Relaxed structures: CaCr2O4

In CaCr2O4, one Cr atom in 8 was replaced by Cd or Pt. All runs used one cell of 28 atoms, in which the atoms and the lattice relaxed.

CaCr2O4 (I41/amd), spin-polarized, relaxed in PBEsol (VASP):
{"group": "I4_1/amd", "origin": 2, "cell": {"a": 6.114, "c": 8.646}, "sites": [["Ca", "4a", 0, 0.25, 0.875], ["Cr", "8d", 0, 0, 0.5], ["O", "16h", 0, 0.0394, 0.2697]]}

Cd substituting for Cr in CaCr2O4 (I41/amd), 1 in 8, spin-polarized, relaxed in PBEsol (VASP):
{"group": "P2/m", "cell": {"a": 6.222, "b": 6.116, "c": 8.72, "beta": 91.73}, "sites": [["Ca", "2m", 0.2441, 0, 0.8806], ["Ca", "2n", 0.2462, 0.5, 0.6259], ["Cd", "1c", 0, 0, 0.5], ["Cr", "1b", 0, 0.5, 0], ["Cr", "1e", 0.5, 0.5, 0], ["Cr", "1g", 0.5, 0, 0.5], ["Cr", "4o", 0.2629, 0.2499, 0.2445], ["O", "2m", 0.0687, 0, 0.2345], ["O", "2m", 0.4771, 0, 0.2682], ["O", "2n", 0.0489, 0.5, 0.2294], ["O", "2n", 0.4683, 0.5, 0.225], ["O", "4o", 0.2525, 0.295, 0.0166], ["O", "4o", 0.2816, 0.2288, 0.467]]}

Pt substituting for Cr in CaCr2O4 (I41/amd), 1 in 8, spin-polarized, relaxed in PBEsol (VASP):
{"group": "P2/m", "cell": {"a": 6.087, "b": 5.998, "c": 9.015, "beta": 93.81}, "sites": [["Ca", "2m", 0.247, 0, 0.8777], ["Ca", "2n", 0.2238, 0.5, 0.6219], ["Cr", "1b", 0, 0.5, 0], ["Cr", "1e", 0.5, 0.5, 0], ["Cr", "1g", 0.5, 0, 0.5], ["Cr", "4o", 0.2661, 0.2491, 0.2387], ["O", "2m", 0.0916, 0, 0.198], ["O", "2m", 0.489, 0, 0.2792], ["O", "2n", 0.048, 0.5, 0.2211], ["O", "2n", 0.4852, 0.5, 0.2255], ["O", "4o", 0.2507, 0.2192, 0.4591], ["O", "4o", 0.258, 0.2918, 0.0192], ["Pt", "1c", 0, 0, 0.5]]}
